Relaxed structures: Cu3Sn2Bi

The amount of As in Cu3Sn2Bi was varied, by putting it in place of one Sn atom (site 1 of 2) in cells of 36 and 12 atoms. In each cell the atoms and the lattice relaxed.

Cu3Sn2Bi (P-3m1), relaxed in r2SCAN (VASP):
{"group": "P-3m1", "cell": {"a": 4.217, "c": 15.238}, "sites": [["Bi", "2d", "1/3", "2/3", 0.0889], ["Cu", "1a", 0, 0, 0], ["Cu", "1b", 0, 0, 0.5], ["Cu", "2c", 0, 0, 0.1742], ["Cu", "2c", 0, 0, 0.3374], ["Sn", "2d", "1/3", "2/3", 0.4193], ["Sn", "2d", "1/3", "2/3", 0.743]]}

Cu3Sn2Bi (P-3m1), relaxed in PBEsol (CP2K):
{"group": "P-3m1", "cell": {"a": 4.271, "c": 15.294}, "sites": [["Bi", "2d", "1/3", "2/3", 0.0875], ["Cu", "1a", 0, 0, 0], ["Cu", "1b", 0, 0, 0.5], ["Cu", "2c", 0, 0, 0.1734], ["Cu", "2c", 0, 0, 0.3362], ["Sn", "2d", "1/3", "2/3", 0.4186], ["Sn", "2d", "1/3", "2/3", 0.7443]]}

As substituting for Sn (site 1 of 2) in Cu3Sn2Bi (P-3m1), 8.33% As, relaxed in PBE (VASP):
{"group": "P31m", "cell": {"a": 7.378, "c": 15.378}, "sites": [["As", "1a", 0, 0, 0.254], ["Bi", "1a", 0, 0, 0.9153], ["Bi", "2b", "1/3", "2/3", 0.9124], ["Bi", "3c", 0, 0.6593, 0.0892], ["Cu", "3c", 0, 0.3155, 0.3355], ["Cu", "3c", 0, 0.318, 0.1752], ["Cu", "3c", 0, 0.331, 0.0009], ["Cu", "3c", 0, 0.3316, 0.4992], ["Cu", "3c", 0, 0.3318, 0.8264], ["Cu", "3c", 0, 0.3332, 0.6627], ["Sn", "1a", 0, 0, 0.5803], ["Sn", "2b", "1/3", "2/3", 0.2568], ["Sn", "2b", "1/3", "2/3", 0.5807], ["Sn", "3c", 0, 0.6603, 0.4172], ["Sn", "3c", 0, 0.6663, 0.744]]}

As substituting for Sn (site 1 of 2) in Cu3Sn2Bi (P-3m1), 8.33% As, relaxed in PBEsol (CP2K):
{"group": "P31m", "cell": {"a": 7.376, "c": 15.257}, "sites": [["As", "1a", 0, 0, 0.2539], ["Bi", "1a", 0, 0, 0.9154], ["Bi", "2b", "1/3", "2/3", 0.9128], ["Bi", "3c", 0, 0.6601, 0.0892], ["Cu", "3c", 0, 0.3153, 0.3351], ["Cu", "3c", 0, 0.3175, 0.1742], ["Cu", "3c", 0, 0.3312, 0.0016], ["Cu", "3c", 0, 0.332, 0.8268], ["Cu", "3c", 0, 0.3321, 0.4986], ["Cu", "3c", 0, 0.3332, 0.6635], ["Sn", "1a", 0, 0, 0.5801], ["Sn", "2b", "1/3", "2/3", 0.2564], ["Sn", "2b", "1/3", "2/3", 0.5808], ["Sn", "3c", 0, 0.6614, 0.4166], ["Sn", "3c", 0, 0.6665, 0.7444]]}

As substituting for Sn (site 1 of 2) in Cu3Sn2Bi (P-3m1), 25% As, relaxed in PBE (VASP):
12
Lattice="2.1095 -3.6538 0 2.1095 3.6538 0 0 0 15.4162" pbc="T T T"
Cu 0 0 0.044
Bi 2.11 1.218 1.422
Cu 0 0 2.743
As 2.11 -1.218 3.967
Cu 0 0 5.146
Sn 2.11 1.218 6.387
Cu 0 0 7.677
Sn 2.11 -1.218 8.93
Cu 0 0 10.199
Sn 2.11 1.218 11.42
Cu 0 0 12.737
Bi 2.11 -1.218 14.118

As substituting for Sn (site 1 of 2) in Cu3Sn2Bi (P-3m1), 25% As, relaxed in r2SCAN (VASP):
12
Lattice="2.0805 -3.6036 0 2.0805 3.6036 0 0 0 15.2796" pbc="T T T"
Cu 0 0 0.039
Bi 2.081 1.201 1.407
Cu 0 0 2.727
As 2.081 -1.201 3.95
Cu 0 0 5.111
Sn 2.081 1.201 6.351
Cu 0 0 7.609
Sn 2.081 -1.201 8.85
Cu 0 0 10.103
Sn 2.081 1.201 11.301
Cu 0 0 12.608
Bi 2.081 -1.201 13.981

As substituting for Sn (site 1 of 2) in Cu3Sn2Bi (P-3m1), 25% As, relaxed in PBEsol (CP2K):
12
Lattice="2.1072 -3.6498 0 2.1072 3.6498 0 0 0 15.2743" pbc="T T T"
Cu 0 0 0.04
Bi 2.107 1.217 1.429
Cu 0 0 2.725
As 2.107 -1.217 3.923
Cu 0 0 5.108
Sn 2.107 1.217 6.31
Cu 0 0 7.603
Sn 2.107 -1.217 8.839
Cu 0 0 10.093
Sn 2.107 1.217 11.324
Cu 0 0 12.623
Bi 2.107 -1.217 13.991
